Relaxed structures: Pt2S2SeTe

In Pt2S2SeTe, one Pt atom in 12 (next to 1 S, 2 Se and 3 Te) was replaced by Cr or Bi. All runs used one cell of 36 atoms, in which the atoms and the lattice relaxed.

Pt2S2SeTe (Cm), relaxed in r2SCAN+rVV10:
{"group": "Cm", "cell": {"a": 12.41, "b": 3.709, "c": 12.522, "beta": 117.92}, "sites": [["Pt", "2a", 0.0104, 0, 0.0117], ["Pt", "2a", 0.244, 0.5, 0.2508], ["Pt", "2a", 0.2511, 0, 0.7476], ["Pt", "2a", 0.4912, 0, 0.4945], ["S", "2a", 0.0261, 0, 0.6327], ["S", "2a", 0.0265, 0.5, 0.1458], ["S", "2a", 0.2288, 0, 0.1196], ["S", "2a", 0.4609, 0.5, 0.3589], ["Se", "2a", 0.2579, 0, 0.39], ["Se", "2a", 0.2797, 0.5, 0.8994], ["Te", "2a", 0.2311, 0.5, 0.5919], ["Te", "2a", 0.4924, 0, 0.857]]}

Cr substituting for Pt (next to 1 S, 2 Se and 3 Te) in Pt2S2SeTe (Cm), 1 in 12, spin-polarized, relaxed in r2SCAN+rVV10:
36
Lattice="-6.1667 -5.5555 0.2339 6.1667 -5.5555 -0.2339 6.1682 0 10.8074" pbc="T T T"
Se 4.083 -5.555 0.956
Se -2.142 -7.421 1.162
Se -2.142 -3.689 1.162
Te 0.791 -9.245 1.555
Te 0.792 -5.555 1.582
Te 0.791 -1.866 1.555
Pt 4.655 -7.419 2.612
Pt 4.655 -3.692 2.612
Cr -1.632 -5.555 2.784
S 2.591 -7.41 3.96
S 2.591 -3.701 3.96
S -3.621 -5.555 4.184
Te 5.374 -5.555 4.302
Te -0.773 -7.374 4.539
Te -0.773 -3.737 4.539
Pt 3.015 -9.264 5.468
Pt 3.019 -5.555 5.476
Pt 3.015 -1.847 5.468
Se 6.948 -7.399 6.468
Se 6.948 -3.712 6.468
Se 0.784 -5.555 6.702
S 9.652 -5.555 6.718
S 3.495 -7.416 6.954
S 3.495 -3.695 6.954
Pt 7.641 -5.555 7.993
Pt 1.476 -7.412 8.225
Pt 1.476 -3.699 8.225
S 5.596 -9.265 9.211
S 5.587 -5.555 9.21
S 5.596 -1.846 9.211
S 8.257 -7.403 9.429
S 8.257 -3.708 9.429
S 2.116 -5.555 9.646
Pt 6.212 -7.401 10.672
Pt 6.212 -3.71 10.672
Pt 0.079 -5.555 10.914

Cr substituting for Pt (next to 1 S, 2 Se and 3 Te) in Pt2S2SeTe (Cm), 1 in 12, spin-polarized, relaxed in rVV10:
36
Lattice="-6.1832 -5.6711 0.306 6.1832 -5.6711 -0.306 6.0615 0 10.8907" pbc="T T T"
Se 4.028 -5.671 0.885
Se -2.195 -7.548 1.186
Se -2.195 -3.794 1.186
Te 0.78 -9.439 1.576
Te 0.767 -5.671 1.625
Te 0.78 -1.903 1.576
Pt 4.615 -7.576 2.58
Pt 4.615 -3.766 2.58
Cr -1.693 -5.671 2.836
S 2.526 -7.566 3.982
S 2.526 -3.776 3.982
S -3.673 -5.671 4.264
Te 5.357 -5.671 4.298
Te -0.805 -7.517 4.599
Te -0.805 -3.825 4.599
Pt 2.972 -9.458 5.517
Pt 2.972 -5.671 5.527
Pt 2.972 -1.884 5.517
Se 6.88 -7.553 6.479
Se 6.88 -3.789 6.479
S 9.636 -5.671 6.725
Se 0.702 -5.671 6.79
S 3.46 -7.569 7.035
S 3.46 -3.773 7.035
Pt 7.587 -5.671 8.033
Pt 1.406 -7.569 8.339
Pt 1.406 -3.774 8.339
S 5.491 -9.453 9.252
S 5.485 -5.671 9.253
S 5.491 -1.889 9.252
S 8.203 -7.554 9.503
S 8.203 -3.789 9.503
S 2.042 -5.671 9.794
Pt 6.099 -7.55 10.746
Pt 6.099 -3.792 10.746
Pt -0.059 -5.671 11.054

Bi substituting for Pt (next to 1 S, 2 Se and 3 Te) in Pt2S2SeTe (Cm), 1 in 12, relaxed in r2SCAN+rVV10:
36
Lattice="-6.3554 -5.5662 0.1551 6.3554 -5.5662 -0.1551 6.5015 0 11.0166" pbc="T T T"
Se -2.194 -7.752 0.943
Se -2.194 -3.38 0.943
Se 4.31 -5.566 1.068
Te 0.953 -5.566 1.494
Te 0.83 -9.263 1.58
Te 0.83 -1.87 1.58
Bi -1.796 -5.566 2.635
Pt 4.873 -7.401 2.732
Pt 4.873 -3.731 2.732
S 2.779 -7.415 4.068
S 8.783 -5.566 4.08
S 2.779 -3.718 4.068
Te 5.559 -5.566 4.467
Te -0.753 -7.456 4.678
Te -0.753 -3.676 4.678
Pt 3.153 -9.269 5.606
Pt 3.182 -5.566 5.589
Pt 3.153 -1.863 5.606
Se 7.273 -7.444 6.665
Se 7.273 -3.689 6.665
Se 0.927 -5.566 6.831
S 9.971 -5.566 6.934
S 3.665 -7.423 7.073
S 3.665 -3.71 7.073
Pt 7.957 -5.566 8.182
Pt 1.648 -7.412 8.346
Pt 1.648 -3.72 8.346
S 5.961 -9.305 9.415
S 5.916 -5.566 9.413
S 5.961 -1.828 9.415
S 8.603 -7.401 9.609
S 8.603 -3.732 9.609
S 2.297 -5.566 9.778
Pt 6.568 -7.449 10.852
Pt 6.568 -3.683 10.852
Pt 0.262 -5.566 11.063

Bi substituting for Pt (next to 1 S, 2 Se and 3 Te) in Pt2S2SeTe (Cm), 1 in 12, relaxed in rVV10:
36
Lattice="-6.3004 -5.6971 0.2767 6.3004 -5.6971 -0.2767 6.2352 0 11.0504" pbc="T T T"
Se -2.245 -7.931 0.945
Se -2.245 -3.464 0.945
Se 4.194 -5.697 0.957
Te 0.934 -5.697 1.518
Te 0.817 -9.48 1.607
Te 0.817 -1.914 1.607
Pt 4.757 -7.574 2.664
Bi -1.871 -5.697 2.672
Pt 4.757 -3.82 2.664
S 8.599 -5.697 3.976
S 2.631 -7.587 4.071
S 2.631 -3.807 4.071
Te 5.455 -5.697 4.43
Te -0.802 -7.633 4.765
Te -0.802 -3.761 4.765
Pt 3.026 -9.485 5.643
Pt 3.049 -5.697 5.62
Pt 3.026 -1.909 5.643
Se 7.052 -7.619 6.62
Se 7.052 -3.775 6.62
Se 0.756 -5.697 6.903
S 9.797 -5.697 6.88
S 3.543 -7.592 7.135
S 3.543 -3.802 7.135
Pt 7.752 -5.697 8.164
Pt 1.494 -7.582 8.45
Pt 1.494 -3.812 8.45
S 5.71 -9.526 9.404
S 5.669 -5.697 9.397
S 5.71 -1.868 9.404
S 8.393 -7.576 9.619
S 8.393 -3.819 9.619
S 2.147 -5.697 9.908
Pt 6.302 -7.626 10.865
Pt 6.302 -3.768 10.865
Pt 0.052 -5.697 11.206
